Relaxed structures: Ni2AuZn

In Ni2AuZn, every Zn atom was replaced by Cu, Ga or In. Each began in the structure of Ni2AuZn, and the atoms and the lattice relaxed within its symmetry.

Ni2AuZn (Cmmm), relaxed in PBEsol (our DFT code):
{"group": "Cmmm", "cell": {"a": 5.417, "b": 6.67, "c": 2.814}, "sites": [["Au", "2c", 0, 0.5, 0.5], ["Ni", "4e", 0.25, 0.25, 0], ["Zn", "2d", 0, 0, 0.5]]}

Ni2AuZn (Cmmm), relaxed in LDA (VASP):
{"group": "Cmmm", "cell": {"a": 5.382, "b": 6.569, "c": 2.799}, "sites": [["Au", "2c", 0, 0.5, 0.5], ["Ni", "4e", 0.25, 0.25, 0], ["Zn", "2d", 0, 0, 0.5]]}

Ni2AuZn (Cmmm), relaxed in vdW-DF3-opt2 (Quantum ESPRESSO):
{"group": "Cmmm", "cell": {"a": 5.452, "b": 6.697, "c": 2.839}, "sites": [["Au", "2c", 0, 0.5, 0.5], ["Ni", "4e", 0.25, 0.25, 0], ["Zn", "2d", 0, 0, 0.5]]}

Ni2AuZn (Cmmm), relaxed in HSE06 (our DFT code):
{"group": "Cmmm", "cell": {"a": 5.576, "b": 6.4, "c": 2.916}, "sites": [["Au", "2c", 0, 0.5, 0.5], ["Ni", "4e", 0.25, 0.25, 0], ["Zn", "2d", 0, 0, 0.5]]}

Ni2AuCu (Cmmm), spin-polarized, relaxed in PBEsol (our DFT code):
{"group": "Cmmm", "cell": {"a": 5.155, "b": 7.22, "c": 2.658}, "sites": [["Au", "2c", 0, 0.5, 0.5], ["Cu", "2d", 0, 0, 0.5], ["Ni", "4e", 0.25, 0.25, 0]]}

Ni2AuCu (Cmmm), spin-polarized, relaxed in LDA (VASP):
{"group": "Cmmm", "cell": {"a": 5.101, "b": 7.152, "c": 2.637}, "sites": [["Au", "2c", 0, 0.5, 0.5], ["Cu", "2d", 0, 0, 0.5], ["Ni", "4e", 0.25, 0.25, 0]]}

Ni2AuCu (Cmmm), spin-polarized, relaxed in HSE06 (our DFT code) (doubtful):
{"group": "Cmmm", "cell": {"a": 5.283, "b": 7.609, "c": 2.719}, "sites": [["Au", "2c", 0, 0.5, 0.5], ["Cu", "2d", 0, 0, 0.5], ["Ni", "4e", 0.25, 0.25, 0]]}

Ni2AuCu (Cmmm), spin-polarized, relaxed in WC (SIESTA):
{"group": "Cmmm", "cell": {"a": 5.201, "b": 7.165, "c": 2.694}, "sites": [["Au", "2c", 0, 0.5, 0.5], ["Cu", "2d", 0, 0, 0.5], ["Ni", "4e", 0.25, 0.25, 0]]}

Ni2AuGa (Cmmm), relaxed in PBEsol (our DFT code):
{"group": "Cmmm", "cell": {"a": 5.343, "b": 6.81, "c": 2.836}, "sites": [["Au", "2c", 0, 0.5, 0.5], ["Ga", "2d", 0, 0, 0.5], ["Ni", "4e", 0.25, 0.25, 0]]}

Ni2AuGa (Cmmm), relaxed in LDA (VASP):
{"group": "Cmmm", "cell": {"a": 5.295, "b": 6.704, "c": 2.831}, "sites": [["Au", "2c", 0, 0.5, 0.5], ["Ga", "2d", 0, 0, 0.5], ["Ni", "4e", 0.25, 0.25, 0]]}

Ni2AuGa (Cmmm), relaxed in HSE06 (our DFT code):
{"group": "Cmmm", "cell": {"a": 5.381, "b": 6.88, "c": 2.832}, "sites": [["Au", "2c", 0, 0.5, 0.5], ["Ga", "2d", 0, 0, 0.5], ["Ni", "4e", 0.25, 0.25, 0]]}

Ni2AuIn (P4/mmm), relaxed in vdW-DF3-opt2 (Quantum ESPRESSO):
{"group": "P4/mmm", "cell": {"a": 4.012, "c": 3.587}, "sites": [["Au", "1d", 0.5, 0.5, 0.5], ["In", "1b", 0, 0, 0.5], ["Ni", "2f", 0, 0.5, 0]]}

Ni2AuIn (P4/mmm), relaxed in WC (SIESTA):
{"group": "P4/mmm", "cell": {"a": 4.042, "c": 3.523}, "sites": [["Au", "1d", 0.5, 0.5, 0.5], ["In", "1b", 0, 0, 0.5], ["Ni", "2f", 0, 0.5, 0]]}
